Relaxed structures: Al6P2As3Sb

Films of Al6P2As3Sb with (010) faces were cut to different thicknesses. Each has the bulk's composition, and bare surfaces. Indices refer to the conventional cell of the ordered crystal (Cm). On the hexagonal axes of the simpler crystal in which P and As aren't told apart, (010) is of the type {10-10}. The in-plane lattice was held at the bulk's, and all atoms relaxed.

Al6P2As3Sb (Cm), relaxed in r2SCAN:
{"group": "Cm", "cell": {"a": 6.952, "b": 12.041, "c": 6.606, "beta": 90.0}, "sites": [["Al", "2a", 0.1756, 0.5, 0.9735], ["Al", "2a", 0.3136, 0, 0.5035], ["Al", "4b", 0.1631, 0.1707, 0.9991], ["Al", "4b", 0.3423, 0.3238, 0.5153], ["As", "2a", 0.3284, 0, 0.876], ["As", "4b", 0.1648, 0.1681, 0.374], ["P", "4b", 0.3366, 0.3305, 0.8765], ["Sb", "2a", 0.1687, 0.5, 0.3732]]}

The (010) surface of Al6P2As3Sb (Cm), 6.1 Å film, relaxed in r2SCAN:
12
Lattice="6.6066 -0.0001 0 -0.0002 6.9517 0 0 0 17.272" pbc="T T F"
As 4.165 2.161 6.382
P 0.863 4.709 6.523
Al 3.073 4.212 6.922
Al 6.419 2.719 7.025
As 0.915 1.191 8.636
Al 3.416 1.408 8.636
Al 0.327 5.676 8.636
Sb 4.248 5.834 8.636
Al 6.419 2.719 10.247
Al 3.073 4.212 10.35
P 0.863 4.709 10.749
As 4.165 2.161 10.89

The (010) surface of Al6P2As3Sb (Cm), 6.1 Å film, relaxed in PBE:
12
Lattice="6.65 0 0 -0.0001 7.0046 0 0 0 17.272" pbc="T T F"
As 4.191 2.166 6.348
P 0.868 4.752 6.498
Al 3.084 4.227 6.935
Al 6.452 2.758 7.035
As 0.926 1.198 8.636
Al 3.45 1.44 8.636
Al 0.348 5.701 8.636
Sb 4.282 5.882 8.636
Al 6.452 2.758 10.237
Al 3.084 4.227 10.337
P 0.868 4.752 10.774
As 4.191 2.166 10.924

The (010) surface of Al6P2As3Sb (Cm), 12.1 Å film, relaxed in r2SCAN:
24
Lattice="6.6066 -0.0001 0 -0.0002 6.9517 0 0 0 23.338" pbc="T T F"
As 4.127 2.173 6.336
P 0.816 4.67 6.618
Al 3.025 4.177 6.996
Al 6.329 2.714 7.148
Al 3.341 1.346 8.515
Sb 4.198 5.815 8.643
As 0.87 1.188 8.681
Al 0.25 5.718 8.652
As 4.183 2.335 10.62
Al 0.064 2.354 10.735
P 0.873 4.625 10.711
Al 3.264 4.596 10.806
Al 3.264 1.12 12.532
P 0.873 1.149 12.627
Al 0.064 5.83 12.603
As 4.183 5.811 12.718
Al 0.25 2.242 14.686
Sb 4.198 2.339 14.695
As 0.87 4.663 14.657
Al 3.341 4.822 14.822
Al 6.329 6.189 16.19
Al 3.025 0.701 16.342
P 0.816 1.194 16.72
As 4.127 5.649 17.001

The (010) surface of Al6P2As3Sb (Cm), 12.1 Å film, relaxed in PBE:
24
Lattice="6.65 0 0 -0.0001 7.0046 0 0 0 23.338" pbc="T T F"
As 4.151 2.183 6.271
P 0.817 4.71 6.581
Al 3.034 4.19 6.987
Al 6.353 2.751 7.139
Al 3.37 1.364 8.48
Al 0.261 5.751 8.636
Sb 4.228 5.861 8.623
As 0.878 1.195 8.66
As 4.214 2.355 10.605
Al 0.074 2.375 10.729
P 0.882 4.66 10.707
Al 3.286 4.634 10.801
Al 3.286 1.132 12.537
P 0.882 1.157 12.631
Al 0.073 5.878 12.609
As 4.214 5.857 12.733
Al 0.261 2.249 14.702
Sb 4.228 2.358 14.714
As 0.878 4.697 14.678
Al 3.37 4.866 14.858
Al 6.353 6.253 16.199
Al 3.034 0.687 16.351
P 0.817 1.207 16.757
As 4.151 5.685 17.067

The (010) surface of Al6P2As3Sb (Cm), 18.2 Å film, relaxed in r2SCAN:
36
Lattice="6.6066 -0.0001 0 -0.0002 6.9517 0 0 0 29.4039" pbc="T T F"
As 4.11 2.157 6.357
P 0.795 4.658 6.657
Al 3.008 4.164 7.003
Al 6.306 2.702 7.186
Al 3.321 1.338 8.538
Sb 4.181 5.809 8.634
As 0.851 1.18 8.727
Al 0.232 5.708 8.692
As 4.163 2.329 10.64
Al 0.044 2.353 10.779
P 0.852 4.624 10.757
Al 3.242 4.588 10.788
Al 3.245 1.119 12.556
P 0.858 1.146 12.681
Al 0.044 5.832 12.66
As 4.173 5.823 12.67
Al 0.212 2.277 14.702
Sb 4.176 2.318 14.702
As 0.857 4.684 14.702
Al 3.317 4.79 14.702
P 0.858 1.146 16.723
Al 0.044 5.832 16.744
As 4.173 5.823 16.734
Al 3.245 1.119 16.848
Al 0.044 2.353 18.625
P 0.852 4.624 18.647
Al 3.242 4.588 18.616
As 4.163 2.329 18.764
As 0.851 1.18 20.677
Al 0.232 5.708 20.712
Sb 4.181 5.809 20.77
Al 3.321 1.338 20.866
Al 6.306 2.702 22.218
Al 3.008 4.164 22.401
P 0.795 4.658 22.747
As 4.11 2.157 23.047

The (010) surface of Al6P2As3Sb (Cm), 18.2 Å film, relaxed in PBE:
36
Lattice="6.65 0 0 -0.0001 7.0046 0 0 0 29.4039" pbc="T T F"
As 4.133 2.164 6.27
P 0.793 4.696 6.599
Al 3.016 4.175 6.969
Al 6.328 2.737 7.157
Al 3.348 1.356 8.482
Sb 4.21 5.854 8.586
As 0.857 1.187 8.687
Al 0.242 5.74 8.655
As 4.194 2.349 10.605
P 0.86 4.658 10.732
Al 0.052 2.373 10.755
Al 3.263 4.626 10.754
Al 3.265 1.131 12.538
Al 0.051 5.881 12.642
P 0.865 1.157 12.668
As 4.203 5.87 12.652
Al 0.219 2.291 14.702
Sb 4.205 2.336 14.702
As 0.864 4.719 14.702
Al 3.344 4.828 14.702
P 0.865 1.157 16.736
Al 0.051 5.881 16.762
As 4.203 5.87 16.751
Al 3.265 1.131 16.866
Al 0.052 2.373 18.649
Al 3.263 4.626 18.649
P 0.86 4.658 18.671
As 4.194 2.349 18.799
As 0.857 1.187 20.717
Al 0.242 5.74 20.749
Sb 4.21 5.854 20.818
Al 3.348 1.356 20.922
Al 6.328 2.737 22.247
Al 3.016 4.175 22.435
P 0.793 4.696 22.805
As 4.133 2.164 23.134
